Crystal record: MgCrO3 (Pm-3m)

MgCrO3 was modelled from MgVO3 (Pm-3m; itself made from CaMnO3 by substitution) by replacing V by Cr.

How was it computed?
ABINIT relaxed the cell in PBE, with SPMS norm-conserving pseudopotentials, a 40 Ha cutoff and 0.1 eV Gaussian smearing. A copy was also relaxed with the machine-learned potential CHGNet 0.3.0 and PBEsol (VASP).

Computing times, on virtual CPUs of a shared server
Method | k-points | One run
PBE (ABINIT) | 10×10×10 | 2.7 min on 6 CPUs
PBEsol (VASP) | 10×10×10 | not given
r2SCAN (VASP) | 10×10×10 | not given
CHGNet 0.3.0 | n/a | under 1 s on 1 CPU
One run is the wall time to compute the 5-atom cell from scratch, at fixed geometry with those k-points, plus any analysis of its bands, orbitals and charges, which differs between methods.

A machine-learned potential finds that this structure, once disturbed, distorts and gains at least 386 meV per atom. PBE often misses the gap of magnetic compounds like this one. The density of states is a broadened average over interpolated bands, and can be 20% or more from the value at the Fermi level itself. The spins were started parallel, and another order may lie lower.

Where are the atoms?
The crystal is cubic, Pm-3m (No. 221), with a = 3.726 Å. Its sites are O 3d (0, 0, 1/2); Mg 1b (1/2, 1/2, 1/2); Cr 1a (0, 0, 0).

What is known of its stability?
At 0 K, CHGNet 0.3.0 finds it unstable, with imaginary vibration at the zone centre (down to 245i cm⁻¹).

What does the calculation predict?
Property | PBE | CHGNet 0.3.0 | PBEsol
Formation energy (eV/atom) | −1.801 | n/a | −1.911
Spin moment per atom (μB) | 0.40 | n/a | 0.29
Volume per atom (Å³) | 10.34 | 10.66 | 9.91
Bulk modulus (GPa) | n/a | 147 | n/a
Density of states at E_F (states/eV per atom) | 0.73 | n/a | 0.71

It has no band gap in PBE, and the states at the Fermi level are mainly Cr d and O p.